Relaxed structures: La2Au4Ga3Al

In La2Au4Ga3Al, one Au atom in 12 (site 2 of 3) was replaced by Pd or Ag. All runs used one cell of 30 atoms, in which the atoms and the lattice relaxed.

La2Au4Ga3Al (C222), relaxed in PBEsol:
{"group": "C222", "cell": {"a": 6.245, "b": 6.275, "c": 10.373}, "sites": [["Al", "2d", 0, 0, 0.5], ["Au", "2a", 0, 0, 0], ["Au", "2b", 0, 0.5, 0], ["Au", "4k", 0.25, 0.25, 0.373], ["Ga", "2c", 0, 0.5, 0.5], ["Ga", "4k", 0.25, 0.25, 0.1315], ["La", "4k", 0.25, 0.25, 0.7532]]}

Pd substituting for Au (site 2 of 3) in La2Au4Ga3Al (C222), 1 in 12, relaxed in PBEsol:
{"group": "C222", "cell": {"a": 6.278, "b": 18.641, "c": 10.368}, "sites": [["Al", "2c", 0, 0.5, 0.5], ["Al", "4h", 0, 0.1667, 0.5], ["Au", "2b", 0, 0.5, 0], ["Au", "4g", 0, 0.1641, 0], ["Au", "4g", 0, 0.3333, 0], ["Au", "4k", 0.25, 0.25, 0.6282], ["Au", "8l", 0.2499, 0.0834, 0.3716], ["Ga", "2d", 0, 0, 0.5], ["Ga", "4h", 0, 0.3333, 0.5], ["Ga", "4k", 0.25, 0.25, 0.8701], ["Ga", "8l", 0.2464, 0.0813, 0.1293], ["La", "4k", 0.25, 0.25, 0.2463], ["La", "8l", 0.2494, 0.4165, 0.7531], ["Pd", "2a", 0, 0, 0]]}

Ag substituting for Au (site 2 of 3) in La2Au4Ga3Al (C222), 1 in 12, relaxed in PBEsol:
{"group": "C222", "cell": {"a": 6.27, "b": 18.71, "c": 10.399}, "sites": [["Ag", "2a", 0, 0, 0], ["Al", "2c", 0, 0.5, 0.5], ["Al", "4h", 0, 0.1678, 0.5], ["Au", "2b", 0, 0.5, 0], ["Au", "4g", 0, 0.1633, 0], ["Au", "4g", 0, 0.3333, 0], ["Au", "4k", 0.25, 0.25, 0.6297], ["Au", "8l", 0.2498, 0.0838, 0.3741], ["Ga", "2d", 0, 0, 0.5], ["Ga", "4h", 0, 0.3323, 0.5], ["Ga", "4k", 0.25, 0.25, 0.8712], ["Ga", "8l", 0.2464, 0.4169, 0.1334], ["La", "4k", 0.25, 0.25, 0.2447], ["La", "8l", 0.2492, 0.4161, 0.7512]]}

Ag substituting for Au (site 2 of 3) in La2Au4Ga3Al (C222), 1 in 12, relaxed in HSE06:
{"group": "C222", "cell": {"a": 6.325, "b": 18.86, "c": 10.522}, "sites": [["Ag", "2a", 0, 0, 0], ["Al", "2c", 0, 0.5, 0.5], ["Al", "4h", 0, 0.1676, 0.5], ["Au", "2b", 0, 0.5, 0], ["Au", "4g", 0, 0.1632, 0], ["Au", "4g", 0, 0.3324, 0], ["Au", "4k", 0.25, 0.25, 0.6285], ["Au", "8l", 0.2497, 0.0836, 0.3744], ["Ga", "2d", 0, 0, 0.5], ["Ga", "4h", 0, 0.3325, 0.5], ["Ga", "4k", 0.25, 0.25, 0.8704], ["Ga", "8l", 0.2441, 0.4161, 0.1334], ["La", "4k", 0.25, 0.25, 0.2457], ["La", "8l", 0.2488, 0.4161, 0.7504]]}
